Relaxed structures: SrCu2O3

In SrCu2O3, a fraction x of the Sr atoms was replaced by Pb. Every composition used one cell of 12 atoms with 2 of these sites, and the atoms and the lattice relaxed.

SrCu2O3 (P2/m), relaxed in r2SCAN (VASP):
{"group": "P2/m", "cell": {"a": 3.938, "b": 3.514, "c": 6.077, "beta": 108.9}, "sites": [["Cu", "2n", 0.3349, 0.5, 0.6696], ["O", "1e", 0.5, 0.5, 0], ["O", "2n", 0.1702, 0.5, 0.3406], ["Sr", "1a", 0, 0, 0]]}

SrCu2O3 (started in P2/m), relaxed in PBEsol (VASP) (doubtful: it relaxed to a cell whose proportions differ from the given one's by over 8%):
{"group": "Cmmm", "cell": {"a": 3.921, "b": 11.447, "c": 3.497}, "sites": [["Cu", "4j", 0, 0.3351, 0.5], ["O", "2c", 0, 0.5, 0.5], ["O", "4j", 0, 0.1703, 0.5], ["Sr", "2a", 0, 0, 0]]}

SrCu2O3 (started in P2/m), relaxed in LDA (SIESTA):
{"group": "Cmmm", "cell": {"a": 3.888, "b": 11.362, "c": 3.434}, "sites": [["Cu", "4j", 0, 0.3348, 0.5], ["O", "2c", 0, 0.5, 0.5], ["O", "4j", 0, 0.1696, 0.5], ["Sr", "2a", 0, 0, 0]]}

SrPbCu4O6 (C2/m), relaxed in LDA (SIESTA):
{"group": "C2/m", "cell": {"a": 7.761, "b": 6.955, "c": 6.038, "beta": 108.77}, "sites": [["Cu", "8j", 0.1677, 0.2521, 0.6708], ["O", "4e", 0.25, 0.25, 0], ["O", "8j", 0.0855, 0.2564, 0.3419], ["Pb", "2a", 0, 0, 0], ["Sr", "2b", 0, 0.5, 0]]}

PbCu2O3 (started in Cmmm), relaxed in LDA (SIESTA):
{"group": "P2/m", "cell": {"a": 3.874, "b": 3.514, "c": 6.074, "beta": 108.59}, "sites": [["Cu", "2n", 0.3361, 0.5, 0.6722], ["O", "1e", 0.5, 0.5, 0], ["O", "2n", 0.1726, 0.5, 0.345], ["Pb", "1a", 0, 0, 0]]}
